Relaxed structures: Sn5Si3

Shear strain was applied to Sn5Si3 between [010] and [001]. The strain is the decrease of the right angle between them, in hundredths of a radian. Indices refer to the conventional cell of the ordered crystal (Cm). Only the atoms relaxed in the strained cells.

Sn5Si3 (Cm), relaxed in AM05 (Quantum ESPRESSO):
{"group": "Cm", "cell": {"a": 16.078, "b": 4.323, "c": 7.499, "beta": 117.67}, "sites": [["Si", "2a", 0.2144, 0, 0.5483], ["Si", "2a", 0.2235, 0.5, 0.0565], ["Si", "2a", 0.4691, 0, 0.1327], ["Sn", "2a", 0.0307, 0, 0.3511], ["Sn", "2a", 0.0407, 0.5, 0.8878], ["Sn", "2a", 0.2719, 0.5, 0.4411], ["Sn", "2a", 0.2824, 0, 0.9457], ["Sn", "2a", 0.4673, 0.5, 0.6367]]}

Sn5Si3 (Cm), relaxed in optB88-vdW (CP2K):
{"group": "Cm", "cell": {"a": 16.37, "b": 4.39, "c": 7.62, "beta": 117.58}, "sites": [["Si", "2a", 0.2141, 0, 0.5478], ["Si", "2a", 0.2231, 0.5, 0.0566], ["Si", "2a", 0.4692, 0, 0.1324], ["Sn", "2a", 0.0309, 0, 0.3514], ["Sn", "2a", 0.0406, 0.5, 0.8877], ["Sn", "2a", 0.2722, 0.5, 0.4414], ["Sn", "2a", 0.2825, 0, 0.9459], ["Sn", "2a", 0.4674, 0.5, 0.6369]]}

Sn5Si3 (Cm), +0.75% shear strain between [010] and [001], relaxed in r2SCAN (VASP):
8
Lattice="-4.3291 -0.0162 0 0.0282 7.5115 -0.0009 2.1504 -3.7656 -7.1536" pbc="T T T"
Sn -2.174 -1.375 -6.711
Sn 0.01 2.59 -6.573
Si -2.174 -1.266 -4.088
Si 0.005 2.492 -3.963
Sn 0.02 5.018 -3.261
Sn -2.159 1.213 -3.11
Sn 0.027 5.027 -0.47
Si -2.158 1.219 -0.442

Sn5Si3 (Cm), +0.75% shear strain between [010] and [001], relaxed in PBEsol (VASP):
8
Lattice="-4.3162 -0.0162 0 0.0281 7.4893 -0.0001 2.144 -3.7552 -7.1147" pbc="T T T"
Sn -2.166 -1.371 -6.682
Sn 0.007 2.582 -6.527
Si -2.167 -1.26 -4.069
Si 0.004 2.483 -3.928
Sn 0.021 5.006 -3.25
Sn -2.153 1.204 -3.093
Sn 0.025 5.014 -0.47
Si -2.149 1.212 -0.44

Sn5Si3 (Cm), +0.75% shear strain between [010] and [001], relaxed in optB88-vdW (CP2K):
8
Lattice="-4.3896 -0.0165 0 0.0286 7.6201 0.0008 2.1804 -3.8216 -7.2557" pbc="T T T"
Sn -2.204 -1.395 -6.807
Sn 0.008 2.626 -6.666
Si -2.203 -1.287 -4.148
Si 0.006 2.53 -4.018
Sn 0.021 5.09 -3.304
Sn -2.189 1.228 -3.156
Sn 0.026 5.101 -0.473
Si -2.187 1.234 -0.447

Sn5Si3 (Cm), +1.5% shear strain between [010] and [001], relaxed in r2SCAN (VASP):
8
Lattice="-4.3291 -0.0325 0 0.0563 7.5115 -0.0009 2.1363 -3.7574 -7.1536" pbc="T T T"
Sn -2.183 -1.383 -6.711
Sn 0.02 2.59 -6.573
Si -2.183 -1.274 -4.088
Si 0.01 2.492 -3.963
Sn 0.04 5.018 -3.261
Sn -2.154 1.204 -3.11
Sn 0.054 5.027 -0.47
Si -2.151 1.212 -0.442

Sn5Si3 (Cm), +1.5% shear strain between [010] and [001], relaxed in PBEsol (VASP):
8
Lattice="-4.3162 -0.0324 0 0.0562 7.4893 -0.0001 2.1299 -3.7471 -7.1147" pbc="T T T"
Sn -2.174 -1.379 -6.682
Sn 0.016 2.582 -6.528
Si -2.177 -1.268 -4.069
Si 0.009 2.483 -3.928
Sn 0.041 5.006 -3.25
Sn -2.147 1.196 -3.093
Sn 0.051 5.015 -0.469
Si -2.14 1.205 -0.44

Sn5Si3 (Cm), +1.5% shear strain between [010] and [001], relaxed in optB88-vdW (CP2K):
8
Lattice="-4.3896 -0.0329 0 0.0571 7.6201 0.0008 2.1661 -3.8134 -7.2557" pbc="T T T"
Sn -2.213 -1.403 -6.807
Sn 0.018 2.626 -6.666
Si -2.212 -1.295 -4.148
Si 0.011 2.53 -4.018
Sn 0.042 5.09 -3.304
Sn -2.183 1.22 -3.156
Sn 0.053 5.101 -0.473
Si -2.18 1.226 -0.447

Sn5Si3 (Cm), +2.25% shear strain between [010] and [001], relaxed in r2SCAN (VASP):
8
Lattice="-4.3291 -0.0487 0 0.0845 7.5115 -0.0009 2.1221 -3.7493 -7.1536" pbc="T T T"
Sn -2.193 -1.392 -6.711
Sn 0.03 2.591 -6.572
Si -2.191 -1.283 -4.088
Si 0.015 2.493 -3.963
Sn 0.062 5.019 -3.259
Sn -2.148 1.196 -3.112
Sn 0.081 5.026 -0.468
Si -2.145 1.203 -0.444

Sn5Si3 (Cm), +2.25% shear strain between [010] and [001], relaxed in PBEsol (VASP):
8
Lattice="-4.3162 -0.0486 0 0.0843 7.4893 -0.0001 2.1157 -3.739 -7.1147" pbc="T T T"
Sn -2.183 -1.387 -6.682
Sn 0.026 2.582 -6.527
Si -2.186 -1.276 -4.069
Si 0.014 2.483 -3.928
Sn 0.061 5.005 -3.251
Sn -2.141 1.188 -3.093
Sn 0.078 5.015 -0.47
Si -2.133 1.197 -0.439

Sn5Si3 (Cm), +2.25% shear strain between [010] and [001], relaxed in AM05 (Quantum ESPRESSO):
8
Lattice="-4.3227 -0.0486 0 0.0844 7.4988 -0.0013 2.119 -3.7426 -7.1189" pbc="T T T"
Sn -2.187 -1.388 -6.682
Sn 0.026 2.587 -6.54
Si -2.189 -1.28 -4.066
Si 0.015 2.488 -3.938
Sn 0.062 5.01 -3.248
Sn -2.144 1.193 -3.099
Sn 0.078 5.019 -0.466
Si -2.138 1.202 -0.441

Sn5Si3 (Cm), +2.25% shear strain between [010] and [001], relaxed in optB88-vdW (CP2K):
8
Lattice="-4.3896 -0.0494 0 0.0857 7.6201 0.0008 2.1517 -3.8051 -7.2557" pbc="T T T"
Sn -2.223 -1.412 -6.808
Sn 0.028 2.626 -6.665
Si -2.221 -1.304 -4.149
Si 0.016 2.53 -4.018
Sn 0.063 5.091 -3.304
Sn -2.178 1.212 -3.156
Sn 0.08 5.101 -0.472
Si -2.174 1.218 -0.448
